Relaxed structures: W3MoRh2

In W3MoRh2, every Mo atom was replaced by Ti, Nb or Ta. Each began in the structure of W3MoRh2, and the atoms and the lattice relaxed within its symmetry.

W3MoRh2 (Fmm2), relaxed in PBEsol (our DFT code):
{"group": "Fmm2", "cell": {"a": 4.992, "b": 8.622, "c": 8.613}, "sites": [["Mo", "4a", 0, 0, 0.1464], ["Rh", "8b", 0.25, 0.25, 0.2499], ["W", "4a", 0, 0, 0.8547], ["W", "8c", 0, 0.1485, 0.4996]]}

W3MoRh2 (Fmm2), relaxed in BEEF-vdW (VASP):
{"group": "Fmm2", "cell": {"a": 5.058, "b": 8.711, "c": 8.735}, "sites": [["Mo", "4a", 0, 0, 0.8554], ["Rh", "8b", 0.25, 0.25, 0.2501], ["W", "4a", 0, 0, 0.1433], ["W", "8c", 0, 0.1475, 0.5005]]}

W3MoRh2 (Fmm2), relaxed in HSE06 (our DFT code):
{"group": "Fmm2", "cell": {"a": 5.018, "b": 8.608, "c": 8.614}, "sites": [["Mo", "4a", 0, 0, 0.8555], ["Rh", "8b", 0.25, 0.25, 0.2502], ["W", "4a", 0, 0, 0.1434], ["W", "8c", 0, 0.1475, 0.5003]]}

W3TiRh2 (Fmm2), relaxed in PBEsol (our DFT code):
{"group": "Fmm2", "cell": {"a": 5.021, "b": 8.443, "c": 8.749}, "sites": [["Rh", "8b", 0.25, 0.25, 0.2534], ["Ti", "4a", 0, 0, 0.841], ["W", "4a", 0, 0, 0.1447], ["W", "8c", 0, 0.1523, 0.5037]]}

W3TiRh2 (Fmm2), relaxed in BEEF-vdW (VASP):
{"group": "Fmm2", "cell": {"a": 5.084, "b": 8.527, "c": 8.875}, "sites": [["Rh", "8b", 0.25, 0.25, 0.2538], ["Ti", "4a", 0, 0, 0.841], ["W", "4a", 0, 0, 0.1428], ["W", "8c", 0, 0.1518, 0.5043]]}

W3TiRh2 (Fmm2), relaxed in HSE06 (our DFT code):
{"group": "Fmm2", "cell": {"a": 5.044, "b": 8.457, "c": 8.743}, "sites": [["Rh", "8b", 0.25, 0.25, 0.2534], ["Ti", "4a", 0, 0, 0.8391], ["W", "4a", 0, 0, 0.1483], ["W", "8c", 0, 0.1512, 0.5029]]}

W3NbRh2 (Fmm2), relaxed in PBEsol (our DFT code):
{"group": "Fmm2", "cell": {"a": 5.027, "b": 8.657, "c": 8.694}, "sites": [["Nb", "4a", 0, 0, 0.8479], ["Rh", "8b", 0.25, 0.25, 0.2499], ["W", "4a", 0, 0, 0.1512], ["W", "8c", 0, 0.1494, 0.5006]]}

W3NbRh2 (Fmm2), relaxed in BEEF-vdW (VASP):
{"group": "Fmm2", "cell": {"a": 5.09, "b": 8.759, "c": 8.799}, "sites": [["Nb", "4a", 0, 0, 0.8481], ["Rh", "8b", 0.25, 0.25, 0.2501], ["W", "4a", 0, 0, 0.1498], ["W", "8c", 0, 0.1482, 0.501]]}

W3NbRh2 (Fmm2), relaxed in HSE06 (our DFT code):
{"group": "Fmm2", "cell": {"a": 5.055, "b": 8.634, "c": 8.715}, "sites": [["Nb", "4a", 0, 0, 0.8477], ["Rh", "8b", 0.25, 0.25, 0.2498], ["W", "4a", 0, 0, 0.1517], ["W", "8c", 0, 0.1485, 0.5005]]}

W3TaRh2 (Fmm2), relaxed in PBEsol (our DFT code):
{"group": "Fmm2", "cell": {"a": 5.019, "b": 8.658, "c": 8.713}, "sites": [["Rh", "8b", 0.25, 0.25, 0.2497], ["Ta", "4a", 0, 0, 0.8469], ["W", "4a", 0, 0, 0.1535], ["W", "8c", 0, 0.1492, 0.5]]}

W3TaRh2 (Fmm2), relaxed in BEEF-vdW (VASP):
{"group": "Fmm2", "cell": {"a": 5.08, "b": 8.769, "c": 8.813}, "sites": [["Rh", "8b", 0.25, 0.25, 0.2498], ["Ta", "4a", 0, 0, 0.8472], ["W", "4a", 0, 0, 0.153], ["W", "8c", 0, 0.1478, 0.5001]]}

W3TaRh2 (Fmm2), relaxed in HSE06 (our DFT code):
{"group": "Fmm2", "cell": {"a": 5.049, "b": 8.642, "c": 8.734}, "sites": [["Rh", "8b", 0.25, 0.25, 0.2492], ["Ta", "4a", 0, 0, 0.8476], ["W", "4a", 0, 0, 0.1559], ["W", "8c", 0, 0.1484, 0.499]]}
